Relaxed structures: C6H9N3O2

In C6H9N3O2, every O atom was replaced by S or Se. Each began in the structure of C6H9N3O2, and the atoms and the lattice relaxed within its symmetry.

C6H9N3O2 (P21), relaxed in rVV10 (our DFT code) (doubtful):
{"group": "P2_1", "cell": {"a": 5.134, "b": 7.133, "c": 9.509, "beta": 96.08}, "sites": [["C", "2a", 0.0712, 0.0256, 0.5414], ["C", "2a", 0.3053, 0.9102, 0.3848], ["C", "2a", 0.3767, 0.8634, 0.2398], ["C", "2a", 0.3815, 0.0375, 0.1433], ["C", "2a", 0.4332, 0.8674, 0.5159], ["C", "2a", 0.45, 0.98, 0.9952], ["H", "2a", 0.0206, 0.5687, 0.9359], ["H", "2a", 0.0541, 0.1377, 0.2321], ["H", "2a", 0.0795, 0.5972, 0.4075], ["H", "2a", 0.1487, 0.2741, 0.0963], ["H", "2a", 0.2384, 0.7601, 0.1876], ["H", "2a", 0.3114, 0.9354, 0.7244], ["H", "2a", 0.3861, 0.2924, 0.4539], ["H", "2a", 0.4279, 0.2993, 0.752], ["H", "2a", 0.4699, 0.6365, 0.8103], ["N", "2a", 0.0774, 0.0096, 0.4022], ["N", "2a", 0.123, 0.1375, 0.1323], ["N", "2a", 0.2817, 0.9415, 0.614], ["O", "2a", 0.2619, 0.9484, 0.9013], ["O", "2a", 0.3076, 0.4621, 0.0191]]}

C6H9N3O2 (P21), relaxed in r2SCAN+D3(BJ) (VASP):
{"group": "P2_1", "cell": {"a": 5.088, "b": 7.063, "c": 9.425, "beta": 96.25}, "sites": [["C", "2a", 0.0703, 0.026, 0.5417], ["C", "2a", 0.3053, 0.9101, 0.3848], ["C", "2a", 0.3764, 0.8631, 0.2395], ["C", "2a", 0.3808, 0.0386, 0.1435], ["C", "2a", 0.4336, 0.8669, 0.5167], ["C", "2a", 0.4487, 0.9808, 0.9953], ["H", "2a", 0.0217, 0.5674, 0.9358], ["H", "2a", 0.0532, 0.1364, 0.2328], ["H", "2a", 0.081, 0.5978, 0.4071], ["H", "2a", 0.1457, 0.2741, 0.0964], ["H", "2a", 0.2362, 0.7603, 0.1867], ["H", "2a", 0.31, 0.9359, 0.7255], ["H", "2a", 0.3857, 0.2908, 0.4528], ["H", "2a", 0.4278, 0.2983, 0.7525], ["H", "2a", 0.4698, 0.638, 0.8096], ["N", "2a", 0.0763, 0.0099, 0.4021], ["N", "2a", 0.1212, 0.1373, 0.1325], ["N", "2a", 0.2813, 0.9415, 0.6147], ["O", "2a", 0.2594, 0.9518, 0.9005], ["O", "2a", 0.3086, 0.4594, 0.0183]]}

C6H9N3S2 (P21), relaxed in r2SCAN+D3(BJ) (VASP):
{"group": "P2_1", "cell": {"a": 6.059, "b": 7.354, "c": 10.138, "beta": 92.68}, "sites": [["C", "2a", 0.1309, 0.0264, 0.5434], ["C", "2a", 0.3023, 0.9057, 0.3822], ["C", "2a", 0.3473, 0.8643, 0.2418], ["C", "2a", 0.3589, 0.0385, 0.1582], ["C", "2a", 0.4149, 0.854, 0.497], ["C", "2a", 0.4185, 0.9976, 0.0166], ["H", "2a", 0.0174, 0.1024, 0.6012], ["H", "2a", 0.0245, 0.0757, 0.1006], ["H", "2a", 0.0901, 0.1298, 0.2595], ["H", "2a", 0.1656, 0.2678, 0.1301], ["H", "2a", 0.2184, 0.7768, 0.1962], ["H", "2a", 0.3349, 0.9226, 0.6981], ["H", "2a", 0.4394, 0.2718, 0.485], ["H", "2a", 0.4849, 0.1299, 0.2017], ["H", "2a", 0.4964, 0.2917, 0.7645], ["N", "2a", 0.1244, 0.0139, 0.4131], ["N", "2a", 0.1435, 0.1359, 0.1629], ["N", "2a", 0.3034, 0.9316, 0.5977], ["S", "2a", 0.2128, 0.968, 0.9028], ["S", "2a", 0.3119, 0.4802, 0.0073]]}

C6H9N3Se2 (P21), relaxed in r2SCAN+D3(BJ) (VASP):
{"group": "P2_1", "cell": {"a": 6.378, "b": 7.613, "c": 10.298, "beta": 94.1}, "sites": [["C", "2a", 0.1609, 0.0198, 0.5384], ["C", "2a", 0.3275, 0.911, 0.3808], ["C", "2a", 0.3677, 0.8712, 0.2428], ["C", "2a", 0.3688, 0.0384, 0.1583], ["C", "2a", 0.4178, 0.9984, 0.0194], ["C", "2a", 0.4393, 0.8647, 0.4947], ["H", "2a", 0.0487, 0.0695, 0.1012], ["H", "2a", 0.0496, 0.0875, 0.5948], ["H", "2a", 0.1135, 0.1189, 0.2593], ["H", "2a", 0.1772, 0.2571, 0.1336], ["H", "2a", 0.2473, 0.7824, 0.1986], ["H", "2a", 0.3605, 0.9238, 0.6919], ["H", "2a", 0.4177, 0.2904, 0.4864], ["H", "2a", 0.4811, 0.3054, 0.7626], ["H", "2a", 0.4879, 0.1297, 0.2], ["N", "2a", 0.1534, 0.0087, 0.4099], ["N", "2a", 0.1613, 0.1284, 0.1642], ["N", "2a", 0.3308, 0.9346, 0.5931], ["Se", "2a", 0.201, 0.961, 0.8973], ["Se", "2a", 0.3046, 0.4835, 0.0091]]}
